Monoclinic W2MoN3 from first principles

The starting structure is that of WN (P-6m2), with 1/3 of the W replaced by Mo in one ordered arrangement.

How was it computed?
The geometry is from PBE (420 eV cutoff) under symmetry constraints. Values from the machine-learned potential PET-MAD-S 1.6 follow a separate relaxation.

Computing times, on virtual CPUs of a shared Intel Xeon (Granite Rapids) server
Method | k-points | Work | Runs | Total CPU time
PBE | 6×4×1 or 13×13×6 | 5 cells of 6 to 36 atoms, relaxed, some with phonons and elastic constants | 106 | 3 h
r2SCAN+D3(BJ)-ATM | 6×4×1 or 13×13×6 | 5 cells of 6 to 36 atoms, fixed geometry | 12 | 48 min
PET-MAD-S 1.6 | n/a | 5 cells of 6 to 36 atoms, relaxed, some with phonons and elastic constants | 105 | 1.5 min
This crystal was computed as one of a series. A total includes any relaxation, mostly from another method's geometry, and further runs for band edges, spin states, other properties or references, whose cells and meshes can differ.

The density of states is a broadened average over interpolated bands, and can be 20% or more from the value at the Fermi level itself.

Where are the atoms?
data_W2MoN3
_symmetry_space_group_name_H-M 'Cm'
_symmetry_Int_Tables_number 8
_cell_length_a 7.605
_cell_length_b 2.872
_cell_length_c 5.755
_cell_angle_alpha 90
_cell_angle_beta 100.56
_cell_angle_gamma 90
loop_
_atom_site_label
_atom_site_fract_x
_atom_site_fract_y
_atom_site_fract_z
N1 0.5489 0 0.8789
N2 0.2241 0 0.5617
N3 0.8936 0 0.2252
Mo1 0.1676 0 0.1677
W1 0.8332 0 0.8358
W2 0.4993 0 0.4972

What does the calculation predict?
Property | Method and value
Formation energy (eV/atom) | PBE gives −0.163, PET-MAD-S 1.6 gives −0.277
Volume per atom (Å³) | PBE gives 10.30, PET-MAD-S 1.6 gives 10.11
Bulk modulus (GPa) | PBE gives 360, PET-MAD-S 1.6 gives 321
Density of states at E_F (states/eV per atom) | PBE gives 0.53
Shear modulus (GPa) | PBE gives 160, PET-MAD-S 1.6 gives 124
Debye temperature from elasticity (K) | PBE gives 524, PET-MAD-S 1.6 gives 463
Highest phonon at Γ (cm⁻¹) | PBE gives 507, PET-MAD-S 1.6 gives 524

It has no band gap in PBE, and the states at the Fermi level are mainly W d and Mo d.

What is known of its stability?
At 0 K, PBE finds no imaginary vibration at the zone centre.